Relaxed structures: Pt5PdGe2Si

A uniaxial stress strained Pt5PdGe2Si along [010]. Positive strain is tensile. Indices refer to the conventional cell of the ordered crystal (Amm2). On the hexagonal axes of the simpler crystal in which Pd and Pt aren't told apart, [010] is of the type <10-10>. The atoms and the rest of the lattice relaxed, so that the only stress is the imposed one.

Pt5PdGe2Si (Amm2), -1.5% uniaxial strain along [010], relaxed in r2SCAN (VASP):
{"group": "Amm2", "cell": {"a": 3.646, "b": 11.256, "c": 6.606}, "sites": [["Ge", "4d", 0, 0.1681, 0.4992], ["Pd", "2b", 0.5, 0, 0.3878], ["Pt", "2a", 0, 0, 0.7358], ["Pt", "4d", 0, 0.1298, 0.1328], ["Pt", "4e", 0.5, 0.1913, 0.8063], ["Si", "2b", 0.5, 0, 0.9998]]}

Pt5PdGe2Si (Amm2), -1.5% uniaxial strain along [010], relaxed in PBEsol (VASP):
{"group": "Amm2", "cell": {"a": 3.585, "b": 11.225, "c": 6.622}, "sites": [["Ge", "4d", 0, 0.1674, 0.4985], ["Pd", "2b", 0.5, 0, 0.3885], ["Pt", "2a", 0, 0, 0.7359], ["Pt", "4d", 0, 0.1301, 0.1325], ["Pt", "4e", 0.5, 0.1923, 0.8068], ["Si", "2b", 0.5, 0, 0.9998]]}

Pt5PdGe2Si (Amm2), +1.5% uniaxial strain along [010], relaxed in r2SCAN (VASP):
{"group": "Amm2", "cell": {"a": 3.604, "b": 11.599, "c": 6.511}, "sites": [["Ge", "4d", 0, 0.1697, 0.4962], ["Pd", "2b", 0.5, 0, 0.6138], ["Pt", "2a", 0, 0, 0.2633], ["Pt", "4d", 0, 0.1302, 0.8659], ["Pt", "4e", 0.5, 0.1892, 0.1998], ["Si", "2b", 0.5, 0, 0.9991]]}

Pt5PdGe2Si (Amm2), +1.5% uniaxial strain along [010], relaxed in PBEsol (VASP):
{"group": "Amm2", "cell": {"a": 3.538, "b": 11.567, "c": 6.537}, "sites": [["Ge", "4d", 0, 0.1689, 0.4977], ["Pd", "2b", 0.5, 0, 0.6138], ["Pt", "2a", 0, 0, 0.2646], ["Pt", "4d", 0, 0.1307, 0.8663], ["Pt", "4e", 0.5, 0.1905, 0.1973], ["Si", "2b", 0.5, 0, 0.999]]}

Pt5PdGe2Si (Amm2), +3% uniaxial strain along [010], relaxed in r2SCAN (VASP):
{"group": "Amm2", "cell": {"a": 3.586, "b": 11.77, "c": 6.47}, "sites": [["Ge", "4d", 0, 0.1703, 0.4943], ["Pd", "2b", 0.5, 0, 0.6152], ["Pt", "2a", 0, 0, 0.2632], ["Pt", "4d", 0, 0.1306, 0.8653], ["Pt", "4e", 0.5, 0.1885, 0.2018], ["Si", "2b", 0.5, 0, 0.9987]]}

Pt5PdGe2Si (Amm2), +3% uniaxial strain along [010], relaxed in PBEsol (VASP):
{"group": "Amm2", "cell": {"a": 3.513, "b": 11.738, "c": 6.505}, "sites": [["Ge", "4d", 0, 0.1693, 0.4962], ["Pd", "2b", 0.5, 0, 0.6154], ["Pt", "2a", 0, 0, 0.2649], ["Pt", "4d", 0, 0.1314, 0.8658], ["Pt", "4e", 0.5, 0.1898, 0.1986], ["Si", "2b", 0.5, 0, 0.9984]]}

Pt5PdGe2Si (Amm2), +3% uniaxial strain along [010], other dimensions held, relaxed in r2SCAN (VASP):
{"group": "Amm2", "cell": {"a": 3.624, "b": 11.77, "c": 6.556}, "sites": [["Ge", "4d", 0, 0.1701, 0.4946], ["Pd", "2b", 0.5, 0, 0.617], ["Pt", "2a", 0, 0, 0.2631], ["Pt", "4d", 0, 0.1312, 0.8645], ["Pt", "4e", 0.5, 0.1866, 0.2016], ["Si", "2b", 0.5, 0, 0.9987]]}

Pt5PdGe2Si (Amm2), +3% uniaxial strain along [010], other dimensions held, relaxed in PBEsol (VASP):
{"group": "Amm2", "cell": {"a": 3.561, "b": 11.738, "c": 6.577}, "sites": [["Ge", "4d", 0, 0.1693, 0.4965], ["Pd", "2b", 0.5, 0, 0.6167], ["Pt", "2a", 0, 0, 0.2649], ["Pt", "4d", 0, 0.1315, 0.8654], ["Pt", "4e", 0.5, 0.1885, 0.198], ["Si", "2b", 0.5, 0, 0.9987]]}
